Monoclinic K3SbFe2O6 from first principles

The starting structure is that of Na3Mn2SbO6 (C2/m), with Mn replaced by Fe, and Na replaced by K.

VASP relaxed the atoms and the lattice in PBE+U, with PBE PAW potentials (O, K_sv, Fe_pv, Sb), a 520 eV cutoff, Gaussian smearing of 0.05 eV, U = 5.3 eV on Fe d and 5×5×2 k-points along the computed cell's own vectors. r2SCAN was run once at that geometry, with no U, from the same starting spins. The spins are collinear and spin–orbit coupling is left out, so no moment has an orbital part. An atom's moment is the part within a sphere round it, so the atoms' moments needn't add up to the cell's. In a test, such moments on V to Ni lay typically 0.2 to 0.4 μB from measured ordered moments. In a test, a search of spin orders like the one below ended with antiparallel spins for three in four known antiferromagnets, and with parallel ones for seven in eight ferromagnets.

Computing times, on virtual CPUs of a shared Intel Xeon server
Method | k-points | Work | Runs | Total CPU time
PBE+U (VASP) | 5×5×2 | 1 cell of 24 atoms, relaxed | 11 | 15 h
r2SCAN (VASP) | 5×5×2 | 1 cell of 24 atoms, fixed geometry | 1 | 67 min
A total includes any relaxation, mostly from another method's geometry, and further runs for band edges, spin states, other properties or references, whose cells and meshes can differ.

The PBE+U formation energy is against the pure elements, each relaxed by the same method but with no U on Fe. It includes the fitted corrections of Wang et al. (2021) that the Materials Project uses: −0.687 eV for each O and −2.256 eV for each Fe. In a test on known compounds, such values lay typically 0.05 eV per atom from measured enthalpies, and over 0.18 in one case of ten. It doesn't show whether the crystal is stable against other compounds.

The crystal is monoclinic (C2/m). Its 24-atom cell in POSCAR format:
K3SbFe2O6
1.0
5.6232 0 0.0344
2.8116 4.9215 0.0172
1.8906 0 12.1325
O K Fe Sb
12 6 4 2
Direct
0.6633 0 0.0921
0.8367 0 0.4079
0.5252 0.6929 0.4119
0.2181 0.3071 0.4119
0.2819 0.6929 0.0881
0.9748 0.3071 0.0881
0.1633 0 0.5921
0.3367 0 0.9079
0.0252 0.6929 0.9119
0.7181 0.3071 0.9119
0.7819 0.6929 0.5881
0.4748 0.3071 0.5881
0.25 0 0.25
0.5745 0.351 0.25
0.9255 0.649 0.25
0.75 0 0.75
0.0745 0.351 0.75
0.4255 0.649 0.75
0.3334 0.3332 0
0.6666 0.6668 0
0.8334 0.3332 0.5
0.1666 0.6668 0.5
0 0 0
0.5 0 0.5

Spin moments in μB, in the same order of atoms:
PBE+U: 0.00 0.00 0.00 0.00 0.00 0.00 0.00 0.00 0.00 0.00 0.00 0.00 0.00 0.00 0.00 0.00 0.00 0.00 3.75 −3.75 −3.75 3.75 0.00 0.00
r2SCAN: 0.00 0.00 0.00 0.00 0.00 0.00 0.00 0.00 0.00 0.00 0.00 0.00 0.00 0.00 0.00 0.00 0.00 0.00 3.65 −3.65 −3.65 3.65 0.00 0.00

Property | Method and value
Net spin moment of the 24-atom cell | PBE+U gives 0.00 μB, r2SCAN gives 0.00 μB
Formation energy | PBE+U gives −1.784 eV/atom
Volume | PBE+U gives 13.98 Å³ per atom

In PBE+U the state given has antiparallel spins that cancel, and a gap at the computed k-points. Its spins started with sizes of 5 μB on Fe. The cell was doubled to hold this order. The crystal was first relaxed from a start with parallel spins, and two other patterns of signs were then tried at that geometry. The lower lay 4 meV per atom of Fe below the first state, so it was relaxed in its turn and is the one given. The first had parallel spins, with a net moment of 16.00 μB for this cell. So small a difference leaves the true order open. The relaxation kept the symmetry of the atoms and their starting spins. Any distortions of under 0.02 Å were then averaged out.